Computed properties of Be2STe (I-42d)

The starting structure is a calculated one from the Alexandria database (agm002801041).

How was it computed?
We optimised the atoms and lattice with plane-wave r2SCAN in our DFT code, keeping the symmetry. We then ran the hybrid HSE06 (our DFT code) on the result. For comparison we relaxed it with PBEsol (our DFT code).

Computing times, on virtual CPUs of a shared AMD EPYC server
Method | k-points | One run
r2SCAN (our DFT code) | 7×7×7 | 41 s on 1 CPU
PBEsol (our DFT code) | 7×7×7 | 30 s on 1 CPU
mBJ (VASP) | 7×7×7 | not given
HSE06 (our DFT code) | 4×4×4 | 59 s on 1 CPU
DD-RSH-CAM (VASP) | 4×4×4 | not given
One run is the wall time to compute the 8-atom cell from scratch, at fixed geometry with those k-points, plus any analysis of its bands, orbitals and charges, which differs between methods. One run of DD-RSH-CAM (VASP) leaves out the run for its permittivity.

Spin-orbit coupling is left out of the properties listed below, though the crystal holds Te. The formation energy's elemental references include the S8 molecule.

What does the calculation predict?
Band gap (eV): r2SCAN gives 2.62, HSE06 gives 2.99, PBEsol gives 2.06
Formation energy (eV/atom): r2SCAN gives −0.783, PBEsol gives −0.673
Volume per atom (Å³): r2SCAN gives 18.19, PBEsol gives 17.73
Mean static permittivity: r2SCAN gives 8.1, PBEsol gives 8.4

In r2SCAN the gap is direct; the valence edge is mainly Te p and S p. GAM in the program VASP disagrees on the formation energy, giving −0.095 eV/atom.

What is known of its stability?
At 0 K, r2SCAN finds no imaginary vibration at the zone centre.

Where are the atoms?
The crystal is tetragonal (I-42d). Its primitive cell in JSON:
{"lattice_angstrom": [[-2.633, 2.633, 5.2465], [2.633, -2.633, 5.2465], [2.633, 2.633, -5.2465]], "species": ["Be", "Be", "Be", "Be", "S", "S", "Te", "Te"], "fractional": [[0.5785, 0.625, 0.4535], [0.375, 0.8285, 0.9535], [0.1715, 0.125, 0.5465], [0.875, 0.4215, 0.0465], [0.25, 0.75, 0.5], [0.5, 0.5, 0.0], [0.75, 0.25, 0.5], [0.0, 0.0, 0.0]]}